Relaxed structures: FeRhNi6

One point defect at a time was put into FeRhNi6: Fe vacancy; Rh-on-Fe antisite. The perfect cell has 32 atoms. Its lattice was held, and the atoms relaxed.

FeRhNi6 (P4/mmm), spin-polarized, relaxed in r2SCAN:
{"group": "P4/mmm", "cell": {"a": 5.044, "c": 3.526}, "sites": [["Fe", "1a", 0, 0, 0], ["Ni", "2f", 0, 0.5, 0], ["Ni", "4k", 0.2459, 0.2459, 0.5], ["Rh", "1c", 0.5, 0.5, 0]]}

A neutral Fe vacancy in FeRhNi6 (P4/mmm), 32-atom cell, spin-polarized, relaxed in r2SCAN:
{"group": "I4/mmm", "cell": {"a": 7.133, "c": 14.103}, "sites": [["Fe", "2b", 0, 0, 0.5], ["Fe", "4e", 0, 0, 0.2498], ["Ni", "8f", 0.25, 0.25, 0.25], ["Ni", "8h", 0.2484, 0.2484, 0], ["Ni", "16n", 0, 0.2436, 0.1236], ["Ni", "16n", 0, 0.246, 0.3748], ["Rh", "4c", 0, 0.5, 0], ["Rh", "4d", 0, 0.5, 0.25]]}

A neutral Fe vacancy in FeRhNi6 (P4/mmm), 32-atom cell, spin-polarized, relaxed in PBEsol:
{"group": "I4/mmm", "cell": {"a": 7.074, "c": 14.068}, "sites": [["Fe", "2b", 0, 0, 0.5], ["Fe", "4e", 0, 0, 0.2493], ["Ni", "8f", 0.25, 0.25, 0.25], ["Ni", "8h", 0.2487, 0.2487, 0], ["Ni", "16n", 0, 0.2435, 0.1238], ["Ni", "16n", 0, 0.2457, 0.3748], ["Rh", "4c", 0, 0.5, 0], ["Rh", "4d", 0, 0.5, 0.25]]}

A neutral Rh-on-Fe antisite in FeRhNi6 (P4/mmm), 32-atom cell, spin-polarized, relaxed in r2SCAN:
{"group": "I4/mmm", "cell": {"a": 7.133, "c": 14.103}, "sites": [["Fe", "2b", 0, 0, 0.5], ["Fe", "4e", 0, 0, 0.25], ["Ni", "8f", 0.25, 0.25, 0.25], ["Ni", "8h", 0.2475, 0.2475, 0.5], ["Ni", "16n", 0, 0.2447, 0.3751], ["Ni", "16n", 0, 0.2487, 0.1267], ["Rh", "2a", 0, 0, 0], ["Rh", "4c", 0, 0.5, 0], ["Rh", "4d", 0, 0.5, 0.25]]}

A neutral Rh-on-Fe antisite in FeRhNi6 (P4/mmm), 32-atom cell, spin-polarized, relaxed in PBEsol:
{"group": "I4/mmm", "cell": {"a": 7.074, "c": 14.068}, "sites": [["Fe", "2b", 0, 0, 0.5], ["Fe", "4e", 0, 0, 0.2495], ["Ni", "8f", 0.25, 0.25, 0.25], ["Ni", "8h", 0.2471, 0.2471, 0.5], ["Ni", "16n", 0, 0.2442, 0.375], ["Ni", "16n", 0, 0.2487, 0.1268], ["Rh", "2a", 0, 0, 0], ["Rh", "4c", 0, 0.5, 0], ["Rh", "4d", 0, 0.5, 0.25]]}
